Trigonal Cd4Pb2S5Te from first principles

This crystal was built from Cd4Zn2S5Te (P3m1; itself made from CdS by substitution) by replacing Zn by Pb.

How was it computed?
The geometry is from PBE (our DFT code, 420 eV cutoff) under symmetry constraints. Single-point runs followed with the hybrid HSE03 (VASP).

Computing times, on virtual CPUs of a shared Intel Xeon (Granite Rapids) server
Method | k-points | One run
PBE (our DFT code) | 7×7×1 | 1.7 min on 1 CPU
r2SCAN (VASP) | 7×7×1 | not given
HSE03 (VASP) | 4×4×1 | not given
One run is the wall time to compute the 12-atom cell from scratch, at fixed geometry with those k-points, plus any analysis of its bands, orbitals and charges, which differs between methods.

An atom moved by 0.8 Å as the cell relaxed, so its bonds may not be those that it was built with. A machine-learned potential finds that this structure, once disturbed, distorts and gains at least 49 meV per atom. The HSE03 k-mesh misses a band edge, which was reached by a step of 0.17 eV along the PBE bands. Spin-orbit coupling is left out of the properties listed below, though the crystal holds Pb and Te. The formation energy's elemental references include the S8 molecule.

What does the calculation predict?
Band gap (eV): PBE gives 0.90, HSE03 gives 1.37
Formation energy (eV/atom): PBE gives −0.499
Volume per atom (Å³): PBE gives 30.36
Harmonic-mean electron mass (m_e): PBE gives 0.262

In PBE the gap is indirect; the valence edge is mainly S p and Te p. The machine-learned potential PET-MAD-S 1.6+D3(BJ) disagrees on the formation energy, giving −0.652 eV/atom.

What is known of its stability?
At 0 K, PBE finds a vibration that is very soft or unstable.

Where are the atoms?
data_Cd4Pb2S5Te
_symmetry_space_group_name_H-M 'P3m1'
_symmetry_Int_Tables_number 156
_cell_length_a 4.265
_cell_length_b 4.265
_cell_length_c 23.132
_cell_angle_alpha 90
_cell_angle_beta 90
_cell_angle_gamma 120
loop_
_atom_site_label
_atom_site_fract_x
_atom_site_fract_y
_atom_site_fract_z
S1 0.3333 0.6667 0.3249
S2 0.6667 0.3333 0.472
S3 0 0 0.6173
S4 0.3333 0.6667 0.7624
S5 0.6667 0.3333 0.9538
Pb1 0.3333 0.6667 0.1905
Pb2 0.6667 0.3333 0.8192
Cd1 0 0 0.9868
Cd2 0.6667 0.3333 0.3583
Cd3 0 0 0.5032
Cd4 0.3333 0.6667 0.6482
Te1 0 0 0.1133